Relaxed structures: CuO

Hydrostatic pressure was applied to CuO. The atoms and the lattice relaxed at each pressure.

CuO (Fm-3m), at 4 GPa, relaxed in PBEsol (Quantum ESPRESSO):
{"group": "Fm-3m", "cell": {"a": 4.151}, "sites": [["Cu", "4a", 0, 0, 0], ["O", "4b", 0, 0, 0.5]]}

CuO (Fm-3m), at 8 GPa, relaxed in PBEsol (Quantum ESPRESSO):
{"group": "Fm-3m", "cell": {"a": 4.126}, "sites": [["Cu", "4a", 0, 0, 0], ["O", "4b", 0, 0, 0.5]]}

CuO (Fm-3m), at 12 GPa, relaxed in PBEsol (Quantum ESPRESSO):
{"group": "Fm-3m", "cell": {"a": 4.105}, "sites": [["Cu", "4a", 0, 0, 0], ["O", "4b", 0, 0, 0.5]]}

CuO (Fm-3m), at 16 GPa, relaxed in PBEsol (Quantum ESPRESSO):
{"group": "Fm-3m", "cell": {"a": 4.085}, "sites": [["Cu", "4a", 0, 0, 0], ["O", "4b", 0, 0, 0.5]]}
